Relaxed structures: TiWCr2C2

Films of TiWCr2C2 with (110) faces were cut to different thicknesses. Each has the bulk's composition, and bare surfaces. The in-plane lattice was held at the bulk's, and all atoms relaxed.

The (110) surface of TiWCr2C2 (P4mm), 4.3 Å film, relaxed in PBEsol (VASP) (doubtful):
12
Lattice="7.0051 0 0 0 4.2722 0 0 0 15.135" pbc="T T F"
C 1.04 0 6.43
C 5.967 2.136 6.363
Ti 1.029 2.136 6.525
Cr 2.955 0 6.649
W 5.99 0 6.628
Cr 4.034 2.136 6.634
Cr 4.034 0 8.501
Cr 2.955 2.136 8.486
W 5.99 2.136 8.507
Ti 1.029 0 8.61
C 1.04 2.136 8.705
C 5.967 0 8.772

The (110) surface of TiWCr2C2 (P4mm), 6.4 Å film, relaxed in PBEsol (VASP) (doubtful):
18
Lattice="7.0051 0 0 0 4.2722 0 0 0 17.2699" pbc="T T F"
C 1.068 0 6.376
C 5.95 2.136 6.351
Cr 2.953 0 6.623
W 6.023 0 6.63
Ti 1.028 2.136 6.555
Cr 4.059 2.136 6.673
Ti 1.095 0 8.635
Cr 3.965 0 8.635
C 5.951 0 8.635
C 1.027 2.136 8.635
Cr 2.948 2.136 8.635
W 5.899 2.136 8.635
Cr 2.953 0 10.646
W 6.023 0 10.64
Cr 4.059 2.136 10.597
Ti 1.028 2.136 10.715
C 1.068 0 10.894
C 5.95 2.136 10.919

The (110) surface of TiWCr2C2 (P4mm), 8.5 Å film, relaxed in PBEsol (VASP) (doubtful):
24
Lattice="7.0051 0 0 0 4.2722 0 0 0 19.4049" pbc="T T F"
C 5.947 2.136 6.315
C 1.069 0 6.365
Ti 1.023 2.136 6.533
W 6.005 0 6.613
Cr 2.948 0 6.657
Cr 4.066 2.136 6.707
C 5.961 0 8.638
C 1.033 2.136 8.624
Cr 2.944 2.136 8.637
W 5.953 2.136 8.601
Ti 1.068 0 8.65
Cr 4.013 0 8.669
Cr 4.013 2.136 10.736
C 1.033 0 10.781
Cr 2.944 0 10.768
W 5.953 0 10.803
Ti 1.068 2.136 10.755
C 5.961 2.136 10.767
Cr 4.066 0 12.698
Cr 2.948 2.136 12.748
W 6.005 2.136 12.792
Ti 1.023 0 12.871
C 1.069 2.136 13.04
C 5.947 0 13.09
